Computed properties of CuCd2InSe4 (I-42m)

CuCd2InSe4 was built from AgCd2InSe4 (I-42m) by replacing Ag by Cu.

Method
PBEsol: plane-wave DFT (VASP), gave the structure
HSE06: hybrid DFT (VASP), relaxed for itself
PET-OMAD-S+D3(BJ): machine-learned potential, relaxed for itself
MS0: meta-GGA DFT (VASP), relaxed for itself

Computing times, on virtual CPUs of a shared Intel Xeon server
Method | k-points | One run
PBEsol (VASP) | 6×6×6 | 4.4 min on 1 CPU
MS0 (VASP) | 6×6×6 | 4.5 min on 8 CPUs
HSE12s (VASP) | 3×3×3 | 6.3 min on 8 CPUs
HSE06 (VASP) | 3×3×3 | 6.8 min on 16 CPUs
PET-OMAD-S+D3(BJ) | n/a | under 1 s on 1 CPU
One run is the wall time to compute the 8-atom cell from scratch, at fixed geometry with those k-points, plus any analysis of its bands, orbitals and charges, which differs between methods. Semilocal runs correct the energies, forces and stresses of HSE06 (VASP) for a coarse k-mesh, and a single run's time leaves them out.

MS0 is the first meta-GGA “made simple”. MS0 typically makes a semiconductor's gap 0.6 eV too narrow. The HSE06 k-mesh is coarse, which can put its gap about 0.1 eV off.

Properties
Property | Method and value
Band gap (eV) | PBEsol gives 0.00, HSE06 gives 1.07, MS0 gives 0.19
Formation energy (eV/atom) | PBEsol gives −0.478, HSE06 gives −0.671, PET-OMAD-S+D3(BJ) gives −0.396, MS0 gives −0.513
Volume per atom (Å³) | PBEsol gives 26.16, HSE06 gives 26.91, PET-OMAD-S+D3(BJ) gives 25.19, MS0 gives 26.68
Bulk modulus (GPa) | PBEsol gives 57, PET-OMAD-S+D3(BJ) gives 61
Shear modulus (GPa) | PBEsol gives 18, PET-OMAD-S+D3(BJ) gives 17
Debye temperature from elasticity (K) | PBEsol gives 203, PET-OMAD-S+D3(BJ) gives 192

It has no band gap in PBEsol.

Stability
At 0 K, PBEsol finds no imaginary vibration at the zone centre.

Structure
data_CuCd2InSe4
_symmetry_space_group_name_H-M 'I-42m'
_symmetry_Int_Tables_number 121
_cell_length_a 5.914
_cell_length_b 5.914
_cell_length_c 11.967
_cell_angle_alpha 90
_cell_angle_beta 90
_cell_angle_gamma 90
loop_
_atom_site_label
_atom_site_fract_x
_atom_site_fract_y
_atom_site_fract_z
Se1 0.2345 0.2345 0.1161
Cu1 0 0 0
Cd1 0 0.5 0.25
In1 0 0 0.5

Cd has 4 Se at 2.64 Å; In has 4 Se at 2.62 Å; Cu has 4 Se at 2.40 Å.